Hf2WCN2 (P3m1)

This crystal was modelled from Nb2WCN2 (P3m1; itself made from NbN by substitution) by replacing Nb by Hf.

We optimised the atoms and lattice with plane-wave PBEsol, keeping the symmetry. For comparison we relaxed it with the machine-learned potential PET-MAD-S 1.6.

Computing times, on virtual CPUs of a shared Intel Xeon (Granite Rapids) server
Method | k-points | One run
PBEsol | 14×14×4 | 74 s on 1 CPU
r2SCAN | 14×14×4 | 50 s on 1 CPU
PET-MAD-S 1.6 | n/a | under 1 s on 1 CPU
One run is the wall time to compute the 6-atom cell from scratch, at fixed geometry with those k-points, plus any analysis of its bands, orbitals and charges, which differs between methods.

The formation energy's elemental references include diamond-cubic C. The plasma energy is the unscreened one, from the bands' slopes on the Fermi surface, which was sampled on a fine grid of its own, and not on the k-mesh. It is not the plasmon's energy, which is shifted by transitions between bands. Among metals that have been measured, Drude fits to optical data mostly come within 10% of such values for simple and noble metals. They are up to about 40% lower for transition metals and their compounds, and lower still for strongly correlated ones. The mean over directions is a root mean square, and can be far from the value in any one direction: here the values in the basal plane and along c differ by a factor of up to 2.3. Spin-orbit coupling can matter with Hf and W: in tests on metals with 5d elements, it lowered the plasma energy by 5% typically and 17% at most. The resistivity is only the part that phonons cause in a perfect, ordered crystal, by the Boltzmann equation with harmonic phonons and no thermal expansion. In tests, half of 39 compounds measured 1.2 to 2 times PBEsol's, in part from their defects. A third measured more, carbides often several times as much, and a few somewhat less. Spin-orbit coupling is left out, and can matter with Hf or W: in tests with Ta, W, Re, Ir and Pt, leaving it out put the resistivity 4 to 36% low. With a mean free path under about 3 nm a real metal's resistivity begins to saturate. That is left out, and may be why PBEsol puts titanium's and vanadium's about 25% high. The mean over directions is the inverse of the mean conductivity, and is near a polycrystal's value.

The crystal is trigonal (P3m1). Its primitive cell in JSON:
{"lattice_angstrom": [[2.9971, 0.0, 0.0], [-1.4986, 2.5956, 0.0], [0.0, 0.0, 8.6627]], "species": ["C", "N", "N", "Hf", "Hf", "W"], "fractional": [[0.6667, 0.3333, 0.3176], [0.6667, 0.3333, 0.0109], [0.6667, 0.3333, 0.6701], [0.0, 0.0, 0.4987], [0.0, 0.0, 0.8351], [0.0, 0.0, 0.1676]]}

At 0 K, PBEsol finds no imaginary vibration in a supercell of 108 atoms.

Method | Formation energy (eV/atom) | Volume per atom (Å³) | Resistivity from phonons at 300 K (mean over directions), in μΩ cm | Drude plasma energy (mean over directions), in eV
PBEsol | −0.943 | 11.23 | 47.1 | 3.88
PET-MAD-S 1.6 | −1.009 | 11.39 | n/a | n/a

It has no band gap in PBEsol, and the states at the Fermi level are mainly Hf d.